Computed properties of TlRbNiF4 (I4mm)

TlRbNiF4 was modelled from KNaNiF4 (I4mm; itself made from K2NiF4 by substitution) by replacing K by Tl, then replacing Na by Rb.

How was it computed?
PBEsol: plane-wave DFT (VASP), gave the structure
LDA+U: local-orbital DFT (SIESTA; U = 5 eV on Ni 3d), at the PBEsol geometry
PET-OMat-S: machine-learned potential, relaxed for itself

Computing times, on virtual CPUs of a shared server
Method | k-points | One run
PBEsol (VASP) | 6×6×6 | not given
LDA+U (SIESTA) | 6×6×6 | 83 s on 4 CPUs
PET-OMat-S | n/a | under 1 s on 1 CPU
One run is the wall time to compute the 7-atom cell from scratch, at fixed geometry with those k-points, plus any analysis of its bands, orbitals and charges, which differs between methods.

Spin-orbit coupling is left out of the properties listed below, though the crystal holds Tl. The spins were started parallel, and another order may lie lower.

Where are the atoms?
The crystal is tetragonal (I4mm). Its primitive cell in extended XYZ format, in Å:
7
Lattice="2.8695 0 2.8695 2.8695 0 -2.8695 0 6.8705 2.8695" pbc="T T T"
F 4.304 0.024 1.435
F 1.435 0.024 1.435
F 2.869 4.903 0
F 2.869 1.995 2.869
Rb 2.869 4.816 2.869
Tl 2.869 1.974 0
Ni 2.869 0.005 2.869

Ni has 6 F at 1.97 to 2.03 Å.

What does the calculation predict?
Property | Method and value
Band gap (eV) | PBEsol gives 0.54, LDA+U gives 3.19
Formation energy (eV/atom) | PBEsol gives −2.005
Spin moment per atom (μB) | PBEsol gives 0.29, LDA+U gives 0.29
Volume per atom (Å³) | PBEsol gives 16.16, PET-OMat-S gives 17.22
Bulk modulus (GPa) | PET-OMat-S gives 36
Harmonic-mean hole mass (m_e) | LDA+U gives 1.58

In PBEsol the valence edge is mainly Ni d; the conduction edge is mainly Ni d.

What is known of its stability?
At 0 K, PET-OMat-S finds no imaginary vibration in a supercell of 28 atoms.